Relaxed structures: Ba2MgWO6

In Ba2MgWO6, every O atom was replaced by S or Se. Each began in the structure of Ba2MgWO6, and the atoms and the lattice relaxed within its symmetry.

Ba2MgWO6 (Fm-3m), relaxed in AM05 (VASP):
{"group": "Fm-3m", "cell": {"a": 8.087}, "sites": [["Ba", "8c", 0.25, 0.25, 0.25], ["Mg", "4b", 0, 0, 0.5], ["O", "24e", 0, 0, 0.2391], ["W", "4a", 0, 0, 0]]}

Ba2MgWS6 (Fm-3m), unstable to distortion according to a learned potential, relaxed in PBEsol (Quantum ESPRESSO):
{"group": "Fm-3m", "cell": {"a": 9.659}, "sites": [["Ba", "8c", 0.25, 0.25, 0.25], ["Mg", "4b", 0, 0, 0.5], ["S", "24e", 0, 0, 0.2442], ["W", "4a", 0, 0, 0]]}

Ba2MgWS6 (Fm-3m), unstable to distortion according to a learned potential, relaxed in AM05 (VASP):
{"group": "Fm-3m", "cell": {"a": 9.675}, "sites": [["Ba", "8c", 0.25, 0.25, 0.25], ["Mg", "4b", 0, 0, 0.5], ["S", "24e", 0, 0, 0.2436], ["W", "4a", 0, 0, 0]]}

Ba2MgWS6 (Fm-3m), unstable to distortion according to a learned potential, relaxed in LDA (SIESTA):
{"group": "Fm-3m", "cell": {"a": 9.575}, "sites": [["Ba", "8c", 0.25, 0.25, 0.25], ["Mg", "4b", 0, 0, 0.5], ["S", "24e", 0, 0, 0.2446], ["W", "4a", 0, 0, 0]]}

Ba2MgWSe6 (Fm-3m), unstable to distortion according to a learned potential, relaxed in PBEsol (Quantum ESPRESSO):
{"group": "Fm-3m", "cell": {"a": 10.118}, "sites": [["Ba", "8c", 0.25, 0.25, 0.25], ["Mg", "4b", 0, 0, 0.5], ["Se", "24e", 0, 0, 0.2457], ["W", "4a", 0, 0, 0]]}

Ba2MgWSe6 (Fm-3m), unstable to distortion according to a learned potential, relaxed in AM05 (VASP):
{"group": "Fm-3m", "cell": {"a": 10.136}, "sites": [["Ba", "8c", 0.25, 0.25, 0.25], ["Mg", "4b", 0, 0, 0.5], ["Se", "24e", 0, 0, 0.2451], ["W", "4a", 0, 0, 0]]}

Ba2MgWSe6 (Fm-3m), unstable to distortion according to a learned potential, relaxed in LDA (SIESTA):
{"group": "Fm-3m", "cell": {"a": 10.031}, "sites": [["Ba", "8c", 0.25, 0.25, 0.25], ["Mg", "4b", 0, 0, 0.5], ["Se", "24e", 0, 0, 0.2465], ["W", "4a", 0, 0, 0]]}
